Relaxed structures: Ni4Si3Ge

Biaxial strain was applied to Ni4Si3Ge in the (001) plane. Positive strain is tensile. Indices refer to the conventional cell of the ordered crystal (Pm). The atoms and the rest of the lattice relaxed, so that the only stress is the imposed one.

Ni4Si3Ge (Pm), -0.75% biaxial strain in the (001) plane, relaxed in PBE (VASP):
{"group": "Pm", "cell": {"a": 5.171, "b": 3.383, "c": 5.726, "beta": 90.0}, "sites": [["Ge", "1b", 0.8181, 0.5, 0.5853], ["Ni", "1a", 0.0142, 0, 0.8182], ["Ni", "1a", 0.4986, 0, 0.6941], ["Ni", "1b", 0.4884, 0.5, 0.3035], ["Ni", "1b", 0.994, 0.5, 0.1863], ["Si", "1a", 0.1853, 0, 0.4123], ["Si", "1a", 0.6817, 0, 0.0815], ["Si", "1b", 0.3197, 0.5, 0.9189]]}

Ni4Si3Ge (Pm), -1.5% biaxial strain in the (001) plane, relaxed in PBE (VASP):
{"group": "Pm", "cell": {"a": 5.132, "b": 3.358, "c": 5.777, "beta": 90.05}, "sites": [["Ge", "1b", 0.8182, 0.5, 0.5835], ["Ni", "1a", 0.0135, 0, 0.8176], ["Ni", "1a", 0.4987, 0, 0.6951], ["Ni", "1b", 0.4886, 0.5, 0.3027], ["Ni", "1b", 0.994, 0.5, 0.1869], ["Si", "1a", 0.1858, 0, 0.4138], ["Si", "1a", 0.6818, 0, 0.08], ["Si", "1b", 0.3194, 0.5, 0.9204]]}

Ni4Si3Ge (Pm), -2.25% biaxial strain in the (001) plane, relaxed in PBE (VASP):
{"group": "Pm", "cell": {"a": 5.093, "b": 3.332, "c": 5.828, "beta": 90.1}, "sites": [["Ge", "1b", 0.8182, 0.5, 0.5817], ["Ni", "1a", 0.0129, 0, 0.817], ["Ni", "1a", 0.4986, 0, 0.6962], ["Ni", "1b", 0.4889, 0.5, 0.3018], ["Ni", "1b", 0.994, 0.5, 0.1875], ["Si", "1a", 0.1864, 0, 0.4152], ["Si", "1a", 0.6819, 0, 0.0786], ["Si", "1b", 0.3191, 0.5, 0.922]]}

Ni4Si3Ge (Pm), -2.25% biaxial strain in the (001) plane, other dimensions held, relaxed in PBE (VASP):
{"group": "Pm", "cell": {"a": 5.093, "b": 3.332, "c": 5.677, "beta": 90.05}, "sites": [["Ge", "1a", 0.8201, 0, 0.4151], ["Ni", "1a", 0.4874, 0, 0.6946], ["Ni", "1a", 0.9925, 0, 0.8149], ["Ni", "1b", 0.015, 0.5, 0.1808], ["Ni", "1b", 0.5001, 0.5, 0.3076], ["Si", "1a", 0.3215, 0, 0.0808], ["Si", "1b", 0.1836, 0.5, 0.5875], ["Si", "1b", 0.6798, 0.5, 0.9187]]}
